Relaxed structures: SiGe

Hydrostatic pressure was applied to SiGe. The atoms and the lattice relaxed at each pressure.

SiGe (P3m1), at 1 GPa, relaxed in PBE (GPAW):
{"group": "P3m1", "cell": {"a": 3.945, "c": 12.94}, "sites": [["Ge", "1a", 0, 0, 0.0997], ["Ge", "1a", 0, 0, 0.9087], ["Ge", "1b", "1/3", "2/3", 0.6492], ["Ge", "1b", "1/3", "2/3", 0.8416], ["Si", "1a", 0, 0, 0.4049], ["Si", "1a", 0, 0, 0.5869], ["Si", "1c", "2/3", "1/3", 0.1625], ["Si", "1c", "2/3", "1/3", 0.3465]]}

SiGe (P3m1), at 2 GPa, relaxed in PBE (GPAW):
{"group": "P3m1", "cell": {"a": 3.929, "c": 12.888}, "sites": [["Ge", "1a", 0, 0, 0.0997], ["Ge", "1a", 0, 0, 0.9087], ["Ge", "1b", "1/3", "2/3", 0.6493], ["Ge", "1b", "1/3", "2/3", 0.8416], ["Si", "1a", 0, 0, 0.4049], ["Si", "1a", 0, 0, 0.5869], ["Si", "1c", "2/3", "1/3", 0.1625], ["Si", "1c", "2/3", "1/3", 0.3465]]}

SiGe (P3m1), at 3 GPa, relaxed in PBE (GPAW):
{"group": "P3m1", "cell": {"a": 3.913, "c": 12.838}, "sites": [["Ge", "1a", 0, 0, 0.0996], ["Ge", "1a", 0, 0, 0.9087], ["Ge", "1b", "1/3", "2/3", 0.6493], ["Ge", "1b", "1/3", "2/3", 0.8416], ["Si", "1a", 0, 0, 0.4048], ["Si", "1a", 0, 0, 0.587], ["Si", "1c", "2/3", "1/3", 0.1624], ["Si", "1c", "2/3", "1/3", 0.3465]]}

SiGe (P3m1), at 4 GPa, relaxed in PBE (GPAW):
{"group": "P3m1", "cell": {"a": 3.899, "c": 12.791}, "sites": [["Ge", "1a", 0, 0, 0.0996], ["Ge", "1a", 0, 0, 0.9088], ["Ge", "1b", "1/3", "2/3", 0.6494], ["Ge", "1b", "1/3", "2/3", 0.8415], ["Si", "1a", 0, 0, 0.4048], ["Si", "1a", 0, 0, 0.587], ["Si", "1c", "2/3", "1/3", 0.1624], ["Si", "1c", "2/3", "1/3", 0.3465]]}
